Magnetic moments of VCd7Ge (Cmmm)

The starting structure is that of Li7Ge2 (Cmmm), with the Ge on one of its sites replaced by V, and Li replaced by Cd.

Method
VASP relaxed the atoms and the lattice in PBE, with PBE PAW potentials (V_pv, Ge_d, Cd), a 520 eV cutoff, Gaussian smearing of 0.1 eV and 3×3×5 k-points along the computed cell's own vectors. The spins are collinear and spin–orbit coupling is left out, so no moment has an orbital part. An atom's moment is the part within a sphere round it, so the atoms' moments needn't add up to the cell's. In a test, such moments on V to Ni lay typically 0.2 to 0.4 μB from measured ordered moments. In a test, a search of spin orders like the one below ended with antiparallel spins for three in four known antiferromagnets, and with parallel ones for seven in eight ferromagnets.

Computing times, on virtual CPUs of a shared Intel Xeon server
Method | k-points | Work | Runs | Total CPU time
PBE (VASP) | 3×3×5 | 1 cell of 18 atoms, relaxed | 12 | 4.3 h
A total includes any relaxation, mostly from another method's geometry, and further runs for band edges, spin states, other properties or references, whose cells and meshes can differ.

A machine-learned potential finds that the relaxed structure, once disturbed, distorts and gains about 27 meV per atom or more. The PBE formation energy is against the pure elements, each relaxed by the same method, and has no fitted corrections. In a test on known compounds, such values lay typically 0.05 eV per atom from measured enthalpies, and over 0.18 in one case of ten.

Results
Net spin moment of the 18-atom cell: PBE gives 0.00 μB
Formation energy: PBE gives 0.173 eV/atom
Volume: PBE gives 21.77 Å³ per atom

In PBE the state given has antiparallel spins that cancel, and no gap or one of under 0.1 eV. Its spins started with sizes of 2.5 μB on V. The crystal was first relaxed from a start with parallel spins, and one other pattern of signs was then tried at that geometry. That lay 36 meV per atom of V below the first state, so it was relaxed in its turn and is the one given. The first had parallel spins, with a net moment of 5.42 μB for this cell. An order that wasn't tried may lie lower. The relaxation kept the symmetry of the atoms and their starting spins. Any distortions of under 0.02 Å were then averaged out.

As the formation energy is positive, the crystal is unstable against its elements in this method.

Structure
The crystal is orthorhombic (Cmmm). Its 18-atom cell in JSON:
{"lattice_angstrom": [[4.7548, -8.2157, 0.0], [4.7548, 8.2157, 0.0], [0.0, 0.0, 5.0158]], "species": ["V", "V", "Ge", "Ge", "Cd", "Cd", "Cd", "Cd", "Cd", "Cd", "Cd", "Cd", "Cd", "Cd", "Cd", "Cd", "Cd", "Cd"], "fractional": [[0.8453, 0.8453, 0.5], [0.1547, 0.1547, 0.5], [0.2964, 0.7036, 0.0], [0.7036, 0.2964, 0.0], [0.5024, 0.8174, 0.5], [0.4976, 0.1826, 0.5], [0.8174, 0.5024, 0.5], [0.1826, 0.4976, 0.5], [0.0, 0.0, 0.0], [0.5, 0.5, 0.5], [0.337, 0.337, 0.0], [0.663, 0.663, 0.0], [0.8426, 0.1574, 0.5], [0.1574, 0.8426, 0.5], [0.0216, 0.3346, 0.0], [0.9784, 0.6654, 0.0], [0.3346, 0.0216, 0.0], [0.6654, 0.9784, 0.0]]}

Spin moments in μB, in the same order of atoms:
PBE: 2.40 −2.40 0.00 0.00 −0.01 0.01 −0.01 0.01 0.00 0.00 0.01 −0.01 0.00 0.00 0.02 −0.02 0.02 −0.02